Relaxed structures: InTe

The crystal structure of InTe was changed from rocksalt to NiAs type or Pm-3m. The composition was held, and the atoms and the lattice relaxed within each structure's symmetry.

InTe (P63/mmc), relaxed in PBE (GPAW):
{"group": "P6_3/mmc", "cell": {"a": 4.328, "c": 7.672}, "sites": [["In", "2a", 0, 0, 0], ["Te", "2c", "1/3", "2/3", 0.25]]}

InTe (Pm-3m), unstable to distortion according to a learned potential, relaxed in PBE (GPAW):
{"group": "Pm-3m", "cell": {"a": 3.867}, "sites": [["In", "1a", 0, 0, 0], ["Te", "1b", 0.5, 0.5, 0.5]]}
